Relaxed structures: IrCu4Al5

In IrCu4Al5, every Ir atom was replaced by Ru or Rh. Each began in the structure of IrCu4Al5, and the atoms and the lattice relaxed within its symmetry.

IrCu4Al5 (P4/m), relaxed in r2SCAN (our DFT code):
{"group": "P4/m", "cell": {"a": 6.601, "c": 2.985}, "sites": [["Al", "1a", 0, 0, 0], ["Al", "4j", 0.1956, 0.401, 0], ["Cu", "4k", 0.0987, 0.7032, 0.5], ["Ir", "1d", 0.5, 0.5, 0.5]]}

IrCu4Al5 (P4/m), relaxed in LDA (VASP):
{"group": "P4/m", "cell": {"a": 6.541, "c": 2.963}, "sites": [["Al", "1a", 0, 0, 0], ["Al", "4j", 0.194, 0.4009, 0], ["Cu", "4k", 0.0995, 0.704, 0.5], ["Ir", "1d", 0.5, 0.5, 0.5]]}

IrCu4Al5 (P4/m), relaxed in LAK (VASP):
{"group": "P4/m", "cell": {"a": 6.66, "c": 3.001}, "sites": [["Al", "1a", 0, 0, 0], ["Al", "4j", 0.1978, 0.4012, 0], ["Cu", "4k", 0.0967, 0.7029, 0.5], ["Ir", "1d", 0.5, 0.5, 0.5]]}

IrCu4Al5 (P4/m), relaxed in OFR2 (VASP):
{"group": "P4/m", "cell": {"a": 6.584, "c": 2.98}, "sites": [["Al", "1a", 0, 0, 0], ["Al", "4j", 0.195, 0.401, 0], ["Cu", "4k", 0.0991, 0.7037, 0.5], ["Ir", "1d", 0.5, 0.5, 0.5]]}

IrCu4Al5 (P4/m), relaxed in HSE06 (our DFT code):
{"group": "P4/m", "cell": {"a": 6.661, "c": 2.977}, "sites": [["Al", "1a", 0, 0, 0], ["Al", "4j", 0.1982, 0.4016, 0], ["Cu", "4k", 0.0965, 0.7026, 0.5], ["Ir", "1d", 0.5, 0.5, 0.5]]}

RuCu4Al5 (P4/m), relaxed in PBEsol (our DFT code):
{"group": "P4/m", "cell": {"a": 6.518, "c": 3.039}, "sites": [["Al", "1a", 0, 0, 0], ["Al", "4j", 0.2009, 0.402, 0], ["Cu", "4k", 0.0996, 0.6996, 0.5], ["Ru", "1d", 0.5, 0.5, 0.5]]}

RuCu4Al5 (P4/m), relaxed in LDA (VASP):
{"group": "P4/m", "cell": {"a": 6.466, "c": 3.016}, "sites": [["Al", "1a", 0, 0, 0], ["Al", "4j", 0.2002, 0.402, 0], ["Cu", "4k", 0.0998, 0.6999, 0.5], ["Ru", "1d", 0.5, 0.5, 0.5]]}

RuCu4Al5 (P4/m), relaxed in OFR2 (VASP):
{"group": "P4/m", "cell": {"a": 6.508, "c": 3.036}, "sites": [["Al", "1a", 0, 0, 0], ["Al", "4j", 0.2004, 0.4018, 0], ["Cu", "4k", 0.0998, 0.6994, 0.5], ["Ru", "1d", 0.5, 0.5, 0.5]]}

RuCu4Al5 (P4/m), relaxed in HSE06 (our DFT code):
{"group": "P4/m", "cell": {"a": 6.586, "c": 3.03}, "sites": [["Al", "1a", 0, 0, 0], ["Al", "4j", 0.2039, 0.4031, 0], ["Cu", "4k", 0.0984, 0.6975, 0.5], ["Ru", "1d", 0.5, 0.5, 0.5]]}

RhCu4Al5 (P4/m), relaxed in LDA (VASP):
{"group": "P4/m", "cell": {"a": 6.511, "c": 2.975}, "sites": [["Al", "1a", 0, 0, 0], ["Al", "4j", 0.1981, 0.4011, 0], ["Cu", "4k", 0.0979, 0.7022, 0.5], ["Rh", "1d", 0.5, 0.5, 0.5]]}

RhCu4Al5 (P4/m), relaxed in LAK (VASP):
{"group": "P4/m", "cell": {"a": 6.637, "c": 3.028}, "sites": [["Al", "1a", 0, 0, 0], ["Al", "4j", 0.199, 0.4015, 0], ["Cu", "4k", 0.0977, 0.7025, 0.5], ["Rh", "1d", 0.5, 0.5, 0.5]]}

RhCu4Al5 (P4/m), relaxed in OFR2 (VASP):
{"group": "P4/m", "cell": {"a": 6.555, "c": 2.997}, "sites": [["Al", "1a", 0, 0, 0], ["Al", "4j", 0.1986, 0.4009, 0], ["Cu", "4k", 0.0976, 0.7018, 0.5], ["Rh", "1d", 0.5, 0.5, 0.5]]}

RhCu4Al5 (P4/m), relaxed in HSE06 (our DFT code):
{"group": "P4/m", "cell": {"a": 6.612, "c": 3.015}, "sites": [["Al", "1a", 0, 0, 0], ["Al", "4j", 0.2022, 0.4015, 0], ["Cu", "4k", 0.0949, 0.7007, 0.5], ["Rh", "1d", 0.5, 0.5, 0.5]]}
